Relaxed structures: W3MoTe8

One point defect at a time was put into W3MoTe8: W vacancy (site 1 of 3); W vacancy (site 2 of 3). The perfect cell has 24 atoms. Its lattice was held, and the atoms relaxed.

A neutral W vacancy (site 1 of 3) in W3MoTe8 (Pmm2), 24-atom cell, relaxed in rev-vdW-DF2 (VASP):
{"group": "Amm2", "cell": {"a": 14.088, "b": 7.073, "c": 12.252}, "sites": [["Mo", "2b", 0.5, 0, 0.167], ["Mo", "2b", 0.5, 0, 0.6663], ["Te", "4c", 0.12, 0, 0.1654], ["Te", "4c", 0.1461, 0, 0.6667], ["Te", "4c", 0.3701, 0, 0.333], ["Te", "4c", 0.3713, 0, 0.8335], ["Te", "8f", 0.1201, 0.2483, 0.9172], ["Te", "8f", 0.3711, 0.2493, 0.0834], ["W", "2a", 0, 0, 0.8117], ["W", "4d", 0, 0.2173, 0.5941], ["W", "4e", 0.5, 0.2487, 0.4167]]}
